Magnetic moments of EuNi2Al3 (Cmcm)

The starting structure is that of CaNi2Ga3 (Cmcm), with Ca replaced by Eu, and Ga replaced by Al.

Method
VASP relaxed the atoms and the lattice in PBE+U, with PBE PAW potentials (Al, Ni_pv, Eu), a 520 eV cutoff, Gaussian smearing of 0.1 eV, U = 6 eV on Eu f and 4×4×5 k-points along the computed cell's own vectors. The spins are collinear and spin–orbit coupling is left out, so no moment has an orbital part. An atom's moment is the part within a sphere round it, so the atoms' moments needn't add up to the cell's. In a test, a search of spin orders like the one below ended with antiparallel spins for three in four known antiferromagnets, and with parallel ones for seven in eight ferromagnets.

Computing times, on virtual CPUs of a shared server
Method | k-points | Work | Runs | Total CPU time
PBE+U (VASP) | 4×4×5 | 1 cell of 12 atoms, relaxed | 5 | 2.9 h
A total includes any relaxation, mostly from another method's geometry, and further runs for band edges, spin states, other properties or references, whose cells and meshes can differ.

The PBE+U formation energy is against the pure elements, each relaxed by the same method, and has no fitted corrections. In a test on known compounds, such values lay typically 0.05 eV per atom from measured enthalpies, and over 0.18 in one case of ten. It doesn't show whether the crystal is stable against other compounds.

Results
Property | Method and value
Net spin moment of the 12-atom cell | PBE+U gives 14.35 μB
Formation energy | PBE+U gives −0.533 eV/atom
Volume | PBE+U gives 17.22 Å³ per atom

In PBE+U the state given has parallel spins, and no gap or one of under 0.1 eV. Its spins started with sizes of 1.5 μB on Ni and 7 μB on Eu. The crystal was first relaxed from a start with the spin of Eu opposed to those of the 3d metals, and two other patterns of signs were then tried at that geometry. The first state is the one given. The nearest other had antiparallel spins that cancel, and lay 10 meV per atom of Eu above it. An order that wasn't tried may lie lower. The relaxation kept the symmetry of the atoms and their starting spins. Any distortions of under 0.02 Å were then averaged out.

Structure
The crystal is orthorhombic, Cmcm (No. 63), with a = 10.341 Å, b = 7.776 Å, c = 5.138 Å. These and the sites are of the conventional cell, and the computed one has 12 atoms.

Element | Site | Position | Spin moment in PBE+U (μB)
Al | 8g | 0.2999, 0.2233, 1/4 | 0.00
Al | 4c | 0, 0.0624, 3/4 | −0.01
Ni | 8e | 0.1975, 0, 0 | 0.00
Eu | 4c | 0, 0.3501, 1/4 | 6.73